Relaxed structures: Rb2WCl6

One point defect at a time was put into Rb2WCl6: Rb vacancy; W vacancy. The perfect cell has 36 atoms. Its lattice was held, and the atoms relaxed.

A neutral W vacancy in Rb2WCl6 (Fm-3m), 36-atom cell, relaxed in r2SCAN (VASP):
{"group": "Pm-3m", "cell": {"a": 9.952}, "sites": [["Cl", "6e", 0, 0, 0.288], ["Cl", "6f", 0.2349, 0.5, 0.5], ["Cl", "12h", 0, 0.2673, 0.5], ["Rb", "8g", 0.2192, 0.2192, 0.2192], ["W", "3c", 0, 0.5, 0.5]]}

A neutral W vacancy in Rb2WCl6 (Fm-3m), 36-atom cell, relaxed in PBEsol (VASP):
{"group": "Pm-3m", "cell": {"a": 9.843}, "sites": [["Cl", "6e", 0, 0, 0.2888], ["Cl", "6f", 0.2364, 0.5, 0.5], ["Cl", "12h", 0, 0.2652, 0.5], ["Rb", "8g", 0.2191, 0.2191, 0.2191], ["W", "3c", 0, 0.5, 0.5]]}
